Relaxed structures: SrCaLa4In2N2

A uniaxial stress strained SrCaLa4In2N2 along [110]. Positive strain is tensile. Indices refer to the conventional cell of the ordered crystal (I4/mmm). On the tetragonal axes of the simpler crystal in which Ca and Sr aren't told apart, [110] is of the type <100>. The atoms and the rest of the lattice relaxed, so that the only stress is the imposed one.

SrCaLa4In2N2 (I4/mmm), relaxed in optB86b-vdW (VASP):
{"group": "I4/mmm", "cell": {"a": 7.201, "c": 10.141}, "sites": [["Ca", "2a", 0, 0, 0], ["In", "4c", 0, 0.5, 0], ["La", "8f", 0.25, 0.25, 0.25], ["N", "4e", 0, 0, 0.2423], ["Sr", "2b", 0, 0, 0.5]]}

SrCaLa4In2N2 (I4/mmm), relaxed in r2SCAN+SOC (our DFT code):
{"group": "I4/mmm", "cell": {"a": 7.258, "c": 10.208}, "sites": [["Ca", "2a", 0, 0, 0], ["In", "4c", 0, 0.5, 0], ["La", "8f", 0.25, 0.25, 0.25], ["N", "4e", 0, 0, 0.2428], ["Sr", "2b", 0, 0, 0.5]]}

SrCaLa4In2N2 (I4/mmm), relaxed in OFR2 (VASP):
{"group": "I4/mmm", "cell": {"a": 7.181, "c": 10.138}, "sites": [["Ca", "2a", 0, 0, 0], ["In", "4c", 0, 0.5, 0], ["La", "8f", 0.25, 0.25, 0.25], ["N", "4e", 0, 0, 0.2429], ["Sr", "2b", 0, 0, 0.5]]}

SrCaLa4In2N2 (I4/mmm), +1.2% uniaxial strain along [110], relaxed in r2SCAN (our DFT code):
{"group": "Fmmm", "cell": {"a": 10.184, "b": 10.232, "c": 10.389}, "sites": [["Ca", "4a", 0, 0, 0], ["In", "8c", 0, 0.25, 0.25], ["La", "8d", 0.25, 0, 0.25], ["La", "8e", 0.25, 0.25, 0], ["N", "8g", 0.2428, 0, 0], ["Sr", "4b", 0, 0, 0.5]]}

SrCaLa4In2N2 (I4/mmm), +1.2% uniaxial strain along [110], relaxed in PBEsol (our DFT code):
{"group": "Fmmm", "cell": {"a": 10.064, "b": 10.093, "c": 10.242}, "sites": [["Ca", "4a", 0, 0, 0], ["In", "8c", 0, 0.25, 0.25], ["La", "8d", 0.25, 0, 0.25], ["La", "8e", 0.25, 0.25, 0], ["N", "8g", 0.2424, 0, 0], ["Sr", "4b", 0, 0, 0.5]]}

SrCaLa4In2N2 (I4/mmm), +1.2% uniaxial strain along [110], relaxed in r2SCAN+SOC (our DFT code):
{"group": "Fmmm", "cell": {"a": 10.182, "b": 10.231, "c": 10.388}, "sites": [["Ca", "4a", 0, 0, 0], ["In", "8c", 0, 0.25, 0.25], ["La", "8d", 0.25, 0, 0.25], ["La", "8e", 0.25, 0.25, 0], ["N", "8g", 0.2429, 0, 0], ["Sr", "4b", 0, 0, 0.5]]}

SrCaLa4In2N2 (I4/mmm), +2.4% uniaxial strain along [110], relaxed in r2SCAN (our DFT code):
{"group": "Fmmm", "cell": {"a": 10.16, "b": 10.2, "c": 10.512}, "sites": [["Ca", "4a", 0, 0, 0], ["In", "8c", 0, 0.25, 0.25], ["La", "8d", 0.25, 0, 0.25], ["La", "8e", 0.25, 0.25, 0], ["N", "8g", 0.2428, 0, 0], ["Sr", "4b", 0, 0, 0.5]]}

SrCaLa4In2N2 (I4/mmm), +2.4% uniaxial strain along [110], relaxed in PBEsol (our DFT code):
{"group": "Fmmm", "cell": {"a": 10.038, "b": 10.066, "c": 10.363}, "sites": [["Ca", "4a", 0, 0, 0], ["In", "8c", 0, 0.25, 0.25], ["La", "8d", 0.25, 0, 0.25], ["La", "8e", 0.25, 0.25, 0], ["N", "8g", 0.2425, 0, 0], ["Sr", "4b", 0, 0, 0.5]]}

SrCaLa4In2N2 (I4/mmm), +2.4% uniaxial strain along [110], relaxed in r2SCAN+SOC (our DFT code):
{"group": "Fmmm", "cell": {"a": 10.158, "b": 10.199, "c": 10.511}, "sites": [["Ca", "4a", 0, 0, 0], ["In", "8c", 0, 0.25, 0.25], ["La", "8d", 0.25, 0, 0.25], ["La", "8e", 0.25, 0.25, 0], ["N", "8g", 0.2429, 0, 0], ["Sr", "4b", 0, 0, 0.5]]}

SrCaLa4In2N2 (I4/mmm), +3.6% uniaxial strain along [110], relaxed in r2SCAN (our DFT code):
{"group": "Fmmm", "cell": {"a": 10.138, "b": 10.17, "c": 10.636}, "sites": [["Ca", "4a", 0, 0, 0], ["In", "8c", 0, 0.25, 0.25], ["La", "8d", 0.25, 0, 0.25], ["La", "8e", 0.25, 0.25, 0], ["N", "8g", 0.2428, 0, 0], ["Sr", "4b", 0, 0, 0.5]]}

SrCaLa4In2N2 (I4/mmm), +3.6% uniaxial strain along [110], relaxed in PBEsol (our DFT code):
{"group": "Fmmm", "cell": {"a": 10.014, "b": 10.04, "c": 10.485}, "sites": [["Ca", "4a", 0, 0, 0], ["In", "8c", 0, 0.25, 0.25], ["La", "8d", 0.25, 0, 0.25], ["La", "8e", 0.25, 0.25, 0], ["N", "8g", 0.2425, 0, 0], ["Sr", "4b", 0, 0, 0.5]]}

SrCaLa4In2N2 (I4/mmm), +3.6% uniaxial strain along [110], relaxed in optB86b-vdW (VASP):
{"group": "Fmmm", "cell": {"a": 10.065, "b": 10.1, "c": 10.55}, "sites": [["Ca", "4a", 0, 0, 0], ["In", "8c", 0, 0.25, 0.25], ["La", "8d", 0.25, 0, 0.25], ["La", "8e", 0.25, 0.25, 0], ["N", "8g", 0.2424, 0, 0], ["Sr", "4b", 0, 0, 0.5]]}

SrCaLa4In2N2 (I4/mmm), +3.6% uniaxial strain along [110], relaxed in r2SCAN+SOC (our DFT code):
{"group": "Fmmm", "cell": {"a": 10.135, "b": 10.169, "c": 10.634}, "sites": [["Ca", "4a", 0, 0, 0], ["In", "8c", 0, 0.25, 0.25], ["La", "8d", 0.25, 0, 0.25], ["La", "8e", 0.25, 0.25, 0], ["N", "8g", 0.2429, 0, 0], ["Sr", "4b", 0, 0, 0.5]]}

SrCaLa4In2N2 (I4/mmm), +3.6% uniaxial strain along [110], relaxed in OFR2 (VASP):
{"group": "Fmmm", "cell": {"a": 10.063, "b": 10.066, "c": 10.522}, "sites": [["Ca", "4a", 0, 0, 0], ["In", "8c", 0, 0.25, 0.25], ["La", "8d", 0.25, 0, 0.25], ["La", "8e", 0.25, 0.25, 0], ["N", "8g", 0.2429, 0, 0], ["Sr", "4b", 0, 0, 0.5]]}

SrCaLa4In2N2 (I4/mmm), +3.6% uniaxial strain along [110], relaxed in HSE06 (our DFT code):
{"group": "Fmmm", "cell": {"a": 10.119, "b": 10.174, "c": 10.643}, "sites": [["Ca", "4a", 0, 0, 0], ["In", "8c", 0, 0.25, 0.25], ["La", "8d", 0.25, 0, 0.25], ["La", "8e", 0.25, 0.25, 0], ["N", "8g", 0.2433, 0, 0], ["Sr", "4b", 0, 0, 0.5]]}

SrCaLa4In2N2 (I4/mmm), +3.6% uniaxial strain along [110], other dimensions held, relaxed in r2SCAN (our DFT code):
{"group": "Fmmm", "cell": {"a": 10.211, "b": 10.266, "c": 10.636}, "sites": [["Ca", "4a", 0, 0, 0], ["In", "8c", 0, 0.25, 0.25], ["La", "8d", 0.25, 0, 0.25], ["La", "8e", 0.25, 0.25, 0], ["N", "8g", 0.243, 0, 0], ["Sr", "4b", 0, 0, 0.5]]}

SrCaLa4In2N2 (I4/mmm), +3.6% uniaxial strain along [110], other dimensions held, relaxed in PBEsol (our DFT code):
{"group": "Fmmm", "cell": {"a": 10.093, "b": 10.121, "c": 10.485}, "sites": [["Ca", "4a", 0, 0, 0], ["In", "8c", 0, 0.25, 0.25], ["La", "8d", 0.25, 0, 0.25], ["La", "8e", 0.25, 0.25, 0], ["N", "8g", 0.2427, 0, 0], ["Sr", "4b", 0, 0, 0.5]]}

SrCaLa4In2N2 (I4/mmm), +3.6% uniaxial strain along [110], other dimensions held, relaxed in r2SCAN+SOC (our DFT code):
{"group": "Fmmm", "cell": {"a": 10.208, "b": 10.264, "c": 10.634}, "sites": [["Ca", "4a", 0, 0, 0], ["In", "8c", 0, 0.25, 0.25], ["La", "8d", 0.25, 0, 0.25], ["La", "8e", 0.25, 0.25, 0], ["N", "8g", 0.243, 0, 0], ["Sr", "4b", 0, 0, 0.5]]}
